Relaxed structures: Li2TaNbO6

In Li2TaNbO6, every Ta atom was replaced by V, Sb or Bi. Each began in the structure of Li2TaNbO6, and the atoms and the lattice relaxed within its symmetry.

Li2VNbO6 (R-3), held on the lattice of Li2TaNbO6, relaxed in PBEsol (doubtful: a control may not isolate what it is meant to, or may not be quite as described):
{"group": "R-3", "cell": {"a": 5.164, "c": 13.72}, "sites": [["Li", "6c", 0, 0, 0.2161], ["Nb", "3a", 0, 0, 0], ["O", "18f", 0.0042, 0.6, 0.2451], ["V", "3b", 0, 0, 0.5]]}
